Relaxed structures: CoAu6Al

In CoAu6Al, every Co atom was replaced by Ni, Cu, Ru or Pd. Each began in the structure of CoAu6Al, and the atoms and the lattice relaxed within its symmetry.

CoAu6Al (P4/mmm), spin-polarized, not the ground state, relaxed in PBEsol (VASP):
{"group": "P4/mmm", "cell": {"a": 4.071, "c": 7.725}, "sites": [["Al", "1b", 0, 0, 0.5], ["Au", "1c", 0.5, 0.5, 0], ["Au", "1d", 0.5, 0.5, 0.5], ["Au", "4i", 0, 0.5, 0.2471], ["Co", "1a", 0, 0, 0]]}
